Relaxed structures: GaIn6P7

One point defect at a time was put into GaIn6P7: In vacancy (site 2 of 6); P vacancy (site 1 of 7); P vacancy (site 2 of 7). The perfect cell has 42 atoms. Its lattice was held, and the atoms relaxed.

A neutral In vacancy (site 2 of 6) in GaIn6P7 (R3m), 42-atom cell, spin-polarized, relaxed in PBEsol:
41
Lattice="6.1716 -3.5632 0 0 -7.1263 0 2.0572 -1.1877 -23.529" pbc="T T T"
P 2.055 -8.302 -21.099
P 6.179 -8.318 -21.094
P 4.102 -4.755 -21.099
In 4.114 -7.126 -20.207
In 2.056 -3.558 -20.207
In 6.167 -3.565 -20.207
P 4.116 -7.127 -17.64
P 2.057 -3.558 -17.64
P 6.167 -3.566 -17.64
In 2.055 -5.938 -16.75
In 4.115 -9.501 -16.739
In 6.171 -5.94 -16.739
P 4.117 -9.501 -14.181
P 2.055 -5.938 -14.189
P 6.172 -5.941 -14.181
In 2.057 -8.313 -13.286
In 6.173 -8.315 -13.273
In 4.113 -4.752 -13.286
P 6.173 -8.315 -10.705
P 4.115 -4.752 -10.722
P 2.058 -1.188 -10.722
Ga 4.108 -7.123 -10.001
Ga 2.066 -3.56 -10
Ga 6.173 -3.573 -10
P 4.112 -7.125 -7.639
P 2.068 -3.561 -7.639
P 6.175 -3.574 -7.639
In 4.133 -9.496 -6.703
In 6.176 -5.958 -6.703
In 2.048 -5.933 -6.705
P 4.324 -9.388 -4.174
P 6.178 -6.178 -4.174
P 1.847 -5.817 -4.178
In 2.063 -8.311 -3.491
In 4.114 -4.757 -3.491
P 6.164 -8.31 -1.283
P 2.054 -8.311 -0.921
P 4.11 -4.749 -0.921
In 6.167 -10.584 -0.156
In 4.199 -7.175 -0.15
In 1.963 -3.612 -0.156

A neutral P vacancy (site 1 of 7) in GaIn6P7 (R3m), 42-atom cell, spin-polarized, relaxed in PBEsol:
41
Lattice="6.1716 -3.5632 0 0 -7.1263 0 2.0572 -1.1877 -23.529" pbc="T T T"
P 6.199 -8.33 -21.172
P 2.065 -8.283 -21.131
P 4.091 -4.773 -21.131
In 6.169 -10.685 -20.244
In 4.133 -7.137 -20.23
In 2.052 -3.563 -20.244
P 4.124 -7.132 -17.667
P 2.056 -3.551 -17.677
P 6.16 -3.568 -17.677
In 2.054 -5.937 -16.796
In 6.172 -5.938 -16.764
In 4.114 -2.376 -16.764
P 4.114 -9.5 -14.205
P 2.053 -5.936 -14.226
P 6.17 -5.939 -14.205
In 2.055 -8.308 -13.314
In 6.172 -8.315 -13.303
In 4.108 -4.752 -13.314
P 2.054 -8.311 -10.742
P 6.167 -8.311 -10.724
P 4.11 -4.749 -10.742
Ga 4.103 -7.12 -10.023
Ga 2.059 -3.559 -10.024
Ga 6.169 -3.567 -10.024
P 4.087 -7.111 -7.648
P 2.073 -3.551 -7.649
P 6.169 -3.582 -7.649
In 4.141 -9.481 -6.758
In 6.167 -5.972 -6.758
In 2.021 -5.917 -6.741
P 4.148 -9.463 -4.199
P 6.155 -5.987 -4.199
P 1.985 -5.897 -4.175
In 4.102 -4.738 -3.388
In 2.04 -1.183 -3.388
In 6.138 -8.295 -3.059
P 4.16 -4.739 -0.864
P 2.069 -1.233 -0.864
In 4.345 -7.259 -0.236
In 0.063 -6.884 -0.178
In 1.878 -3.739 -0.178

A neutral P vacancy (site 2 of 7) in GaIn6P7 (R3m), 42-atom cell, spin-polarized, relaxed in PBEsol:
41
Lattice="6.1716 -3.5632 0 0 -7.1263 0 2.0572 -1.1877 -23.529" pbc="T T T"
P 2.056 -8.302 -21.09
P 6.16 -8.319 -21.09
P 4.124 -4.757 -21.081
In 4.114 -7.127 -20.178
In 2.054 -3.561 -20.21
In 6.172 -3.563 -20.178
P 4.114 -7.124 -17.618
P 2.052 -3.56 -17.639
P 6.17 -3.563 -17.618
In 2.055 -5.933 -16.73
In 6.172 -5.939 -16.716
In 4.108 -2.376 -16.73
P 2.053 -5.936 -14.17
P 6.167 -5.936 -14.15
P 4.11 -2.374 -14.17
In 2.059 -8.309 -13.261
In 6.168 -8.318 -13.261
In 4.103 -4.744 -13.26
P 2.068 -8.301 -10.687
P 6.166 -8.33 -10.687
P 4.09 -4.737 -10.687
Ga 4.144 -7.102 -9.979
Ga 6.165 -3.602 -9.979
Ga 2.014 -3.538 -9.966
P 4.145 -7.092 -7.605
P 6.157 -3.607 -7.605
P 1.991 -3.525 -7.585
In 4.102 -9.491 -6.801
In 2.042 -5.934 -6.801
In 6.141 -5.921 -6.473
P 4.159 -9.49 -4.277
P 2.07 -5.983 -4.277
In 6.234 -8.072 -3.592
In 4.345 -4.884 -3.649
In 1.878 -1.363 -3.592
P 4.143 -4.767 -1.055
P 6.179 -8.283 -1.017
P 2.034 -1.21 -1.017
In 4.112 -7.123 -0.129
In 2.076 -3.574 -0.116
In 6.167 -3.563 -0.129
